Relaxed structures: NiCu2Al

In NiCu2Al, every Ni atom was replaced by Ti, Ag or Pt. Each began in the structure of NiCu2Al, and the atoms and the lattice relaxed within its symmetry.

NiCu2Al (P4/mmm), relaxed in vdW-DF3-opt1 (Quantum ESPRESSO):
{"group": "P4/mmm", "cell": {"a": 3.538, "c": 3.693}, "sites": [["Al", "1c", 0.5, 0.5, 0], ["Cu", "2e", 0, 0.5, 0.5], ["Ni", "1a", 0, 0, 0]]}

NiCu2Al (P4/mmm), relaxed in LDA (Quantum ESPRESSO):
{"group": "P4/mmm", "cell": {"a": 3.496, "c": 3.645}, "sites": [["Al", "1c", 0.5, 0.5, 0], ["Cu", "2e", 0, 0.5, 0.5], ["Ni", "1a", 0, 0, 0]]}

TiCu2Al (P4/mmm), relaxed in r2SCAN (VASP):
{"group": "P4/mmm", "cell": {"a": 4.036, "c": 3.36}, "sites": [["Al", "1c", 0.5, 0.5, 0], ["Cu", "2e", 0, 0.5, 0.5], ["Ti", "1a", 0, 0, 0]]}

TiCu2Al (P4/mmm), relaxed in PBEsol (VASP):
{"group": "P4/mmm", "cell": {"a": 4.009, "c": 3.365}, "sites": [["Al", "1c", 0.5, 0.5, 0], ["Cu", "2e", 0, 0.5, 0.5], ["Ti", "1a", 0, 0, 0]]}

TiCu2Al (P4/mmm), relaxed in vdW-DF3-opt1 (Quantum ESPRESSO):
{"group": "P4/mmm", "cell": {"a": 4.005, "c": 3.366}, "sites": [["Al", "1c", 0.5, 0.5, 0], ["Cu", "2e", 0, 0.5, 0.5], ["Ti", "1a", 0, 0, 0]]}

TiCu2Al (P4/mmm), relaxed in LDA (Quantum ESPRESSO):
{"group": "P4/mmm", "cell": {"a": 3.958, "c": 3.327}, "sites": [["Al", "1c", 0.5, 0.5, 0], ["Cu", "2e", 0, 0.5, 0.5], ["Ti", "1a", 0, 0, 0]]}

TiCu2Al (P4/mmm), relaxed in r2SCAN+rVV10 (VASP):
{"group": "P4/mmm", "cell": {"a": 4.03, "c": 3.344}, "sites": [["Al", "1c", 0.5, 0.5, 0], ["Cu", "2e", 0, 0.5, 0.5], ["Ti", "1a", 0, 0, 0]]}

AgCu2Al (P4/mmm), relaxed in r2SCAN (VASP):
{"group": "P4/mmm", "cell": {"a": 3.964, "c": 3.478}, "sites": [["Ag", "1a", 0, 0, 0], ["Al", "1c", 0.5, 0.5, 0], ["Cu", "2e", 0, 0.5, 0.5]]}

AgCu2Al (P4/mmm), relaxed in PBEsol (VASP):
{"group": "P4/mmm", "cell": {"a": 3.894, "c": 3.555}, "sites": [["Ag", "1a", 0, 0, 0], ["Al", "1c", 0.5, 0.5, 0], ["Cu", "2e", 0, 0.5, 0.5]]}

AgCu2Al (P4/mmm), relaxed in vdW-DF3-opt1 (Quantum ESPRESSO):
{"group": "P4/mmm", "cell": {"a": 3.9, "c": 3.561}, "sites": [["Ag", "1a", 0, 0, 0], ["Al", "1c", 0.5, 0.5, 0], ["Cu", "2e", 0, 0.5, 0.5]]}

AgCu2Al (P4/mmm), relaxed in LDA (Quantum ESPRESSO) (doubtful: it relaxed to a cell whose proportions differ from the given one's by over 8%):
{"group": "P4/mmm", "cell": {"a": 3.792, "c": 3.608}, "sites": [["Ag", "1a", 0, 0, 0], ["Al", "1c", 0.5, 0.5, 0], ["Cu", "2e", 0, 0.5, 0.5]]}

AgCu2Al (P4/mmm), relaxed in r2SCAN+rVV10 (VASP):
{"group": "P4/mmm", "cell": {"a": 3.952, "c": 3.467}, "sites": [["Ag", "1a", 0, 0, 0], ["Al", "1c", 0.5, 0.5, 0], ["Cu", "2e", 0, 0.5, 0.5]]}

PtCu2Al (P4/mmm), relaxed in vdW-DF3-opt1 (Quantum ESPRESSO):
{"group": "P4/mmm", "cell": {"a": 3.673, "c": 3.831}, "sites": [["Al", "1c", 0.5, 0.5, 0], ["Cu", "2e", 0, 0.5, 0.5], ["Pt", "1a", 0, 0, 0]]}

PtCu2Al (P4/mmm), relaxed in LDA (Quantum ESPRESSO):
{"group": "P4/mmm", "cell": {"a": 3.637, "c": 3.77}, "sites": [["Al", "1c", 0.5, 0.5, 0], ["Cu", "2e", 0, 0.5, 0.5], ["Pt", "1a", 0, 0, 0]]}

PtCu2Al (P4/mmm), relaxed in r2SCAN+rVV10 (VASP):
{"group": "P4/mmm", "cell": {"a": 3.666, "c": 3.84}, "sites": [["Al", "1c", 0.5, 0.5, 0], ["Cu", "2e", 0, 0.5, 0.5], ["Pt", "1a", 0, 0, 0]]}

PtCu2Al (P4/mmm), held on the lattice of NiCu2Al, relaxed in r2SCAN (VASP):
{"group": "P4/mmm", "cell": {"a": 3.537, "c": 3.72}, "sites": [["Al", "1c", 0.5, 0.5, 0], ["Cu", "2e", 0, 0.5, 0.5], ["Pt", "1a", 0, 0, 0]]}

PtCu2Al (P4/mmm), held on the lattice of NiCu2Al, relaxed in PBEsol (VASP):
{"group": "P4/mmm", "cell": {"a": 3.537, "c": 3.7}, "sites": [["Al", "1c", 0.5, 0.5, 0], ["Cu", "2e", 0, 0.5, 0.5], ["Pt", "1a", 0, 0, 0]]}

PtCu2Al (P4/mmm), held on the lattice of NiCu2Al, relaxed in vdW-DF3-opt1 (Quantum ESPRESSO):
{"group": "P4/mmm", "cell": {"a": 3.538, "c": 3.693}, "sites": [["Al", "1c", 0.5, 0.5, 0], ["Cu", "2e", 0, 0.5, 0.5], ["Pt", "1a", 0, 0, 0]]}

PtCu2Al (P4/mmm), held on the lattice of NiCu2Al, relaxed in LDA (Quantum ESPRESSO):
{"group": "P4/mmm", "cell": {"a": 3.496, "c": 3.645}, "sites": [["Al", "1c", 0.5, 0.5, 0], ["Cu", "2e", 0, 0.5, 0.5], ["Pt", "1a", 0, 0, 0]]}

PtCu2Al (P4/mmm), held on the lattice of NiCu2Al, relaxed in r2SCAN+rVV10 (VASP):
{"group": "P4/mmm", "cell": {"a": 3.528, "c": 3.709}, "sites": [["Al", "1c", 0.5, 0.5, 0], ["Cu", "2e", 0, 0.5, 0.5], ["Pt", "1a", 0, 0, 0]]}
